Relaxed structures: CoNiSi4

Biaxial strain was applied to CoNiSi4 in the (001) plane. Positive strain is tensile. The atoms and the rest of the lattice relaxed, so that the only stress is the imposed one.

CoNiSi4 (P4/mmm), +0.5% biaxial strain in the (001) plane, relaxed in PBE (GPAW):
{"group": "P4/mmm", "cell": {"a": 3.84, "c": 5.343}, "sites": [["Co", "1a", 0, 0, 0], ["Ni", "1d", 0.5, 0.5, 0.5], ["Si", "4i", 0, 0.5, 0.2462]]}

CoNiSi4 (P4/mmm), +1% biaxial strain in the (001) plane, relaxed in PBE (GPAW):
{"group": "P4/mmm", "cell": {"a": 3.859, "c": 5.315}, "sites": [["Co", "1a", 0, 0, 0], ["Ni", "1d", 0.5, 0.5, 0.5], ["Si", "4i", 0, 0.5, 0.2464]]}

CoNiSi4 (P4/mmm), +1.5% biaxial strain in the (001) plane, relaxed in PBE (GPAW):
{"group": "P4/mmm", "cell": {"a": 3.878, "c": 5.288}, "sites": [["Co", "1a", 0, 0, 0], ["Ni", "1d", 0.5, 0.5, 0.5], ["Si", "4i", 0, 0.5, 0.2465]]}

CoNiSi4 (P4/mmm), +1.5% biaxial strain in the (001) plane, other dimensions held, relaxed in PBE (GPAW):
{"group": "P4/mmm", "cell": {"a": 3.878, "c": 5.374}, "sites": [["Co", "1a", 0, 0, 0], ["Ni", "1d", 0.5, 0.5, 0.5], ["Si", "4i", 0, 0.5, 0.2462]]}
